Relaxed structures: Pb3SSe2

Films of Pb3SSe2 with (001) faces were cut to different thicknesses. Each has the bulk's composition, and bare surfaces. Indices refer to the conventional cell of the ordered crystal (Immm). On the cubic axes of the simpler crystal in which S and Se aren't told apart, (001) is of the type {110}. The in-plane lattice was held at the bulk's, and all atoms relaxed.

The (001) surface of Pb3SSe2 (Immm), 6.4 Å film, relaxed in r2SCAN (VASP):
6
Lattice="6.1173 0 0 0 4.3187 0 0 0 17.3233" pbc="T T F"
Se 3.059 0 6.554
Pb 0 0 6.708
S 0 2.159 8.662
Pb 3.059 2.159 8.662
Pb 0 0 10.615
Se 3.059 0 10.77

The (001) surface of Pb3SSe2 (Immm), 6.4 Å film, relaxed in PBEsol (Quantum ESPRESSO):
6
Lattice="6.0377 0 0 0 4.262 0 0 0 17.3233" pbc="T T F"
Se 3.019 0 6.581
Pb 0 0 6.752
S 0 2.131 8.662
Pb 3.019 2.131 8.662
Pb 0 0 10.572
Se 3.019 0 10.742

The (001) surface of Pb3SSe2 (Immm), 12.8 Å film, relaxed in r2SCAN (VASP):
12
Lattice="6.1173 0 0 0 4.3187 0 0 0 23.7267" pbc="T T F"
Pb 0 0 6.528
Se 3.059 0 6.468
S 0 2.159 8.27
Pb 3.059 2.159 8.364
Pb 0 0 10.82
Se 3.059 0 10.958
Se 0 2.159 12.769
Pb 3.059 2.159 12.907
Pb 0 0 15.362
S 3.059 0 15.457
Pb 3.059 2.159 17.199
Se 0 2.159 17.259

The (001) surface of Pb3SSe2 (Immm), 12.8 Å film, relaxed in PBEsol (Quantum ESPRESSO):
12
Lattice="6.0377 0 0 0 4.262 0 0 0 23.7267" pbc="T T F"
Se 3.019 0 6.536
Pb 0 0 6.693
S 0 2.131 8.452
Pb 3.019 2.131 8.458
Pb 0 0 10.842
Se 3.019 0 10.906
Se 0 2.131 12.821
Pb 3.019 2.131 12.885
Pb 0 0 15.269
S 3.019 0 15.274
Pb 3.019 2.131 17.033
Se 0 2.131 17.19

The (001) surface of Pb3SSe2 (Immm), 19.2 Å film, relaxed in r2SCAN (VASP):
18
Lattice="6.1173 0 0 0 4.3187 0 0 0 30.1302" pbc="T T F"
Se 3.059 0 6.436
Pb 0 0 6.592
S 0 2.159 8.382
Pb 3.059 2.159 8.383
Pb 0 0 10.75
Se 3.059 0 10.82
Se 0 2.159 12.85
Pb 3.059 2.159 12.937
Pb 0 0 15.065
S 3.059 0 15.065
Pb 3.059 2.159 17.193
Se 0 2.159 17.28
Se 3.059 0 19.31
Pb 0 0 19.38
S 0 2.159 21.748
Pb 3.059 2.159 21.747
Pb 0 0 23.538
Se 3.059 0 23.694

The (001) surface of Pb3SSe2 (Immm), 19.2 Å film, relaxed in PBEsol (Quantum ESPRESSO):
18
Lattice="6.0377 0 0 0 4.262 0 0 0 30.1302" pbc="T T F"
Se 3.019 0 6.543
Pb 0 0 6.738
S 0 2.131 8.533
Pb 3.019 2.131 8.502
Pb 0 0 10.795
Se 3.019 0 10.86
Se 0 2.131 12.89
Pb 3.019 2.131 12.974
Pb 0 0 15.065
S 3.019 0 15.065
Se 0 2.131 17.241
Pb 3.019 2.131 17.156
Pb 0 0 19.335
Se 3.019 0 19.271
S 0 2.131 21.597
Pb 3.019 2.131 21.628
Pb 0 0 23.393
Se 3.019 0 23.588
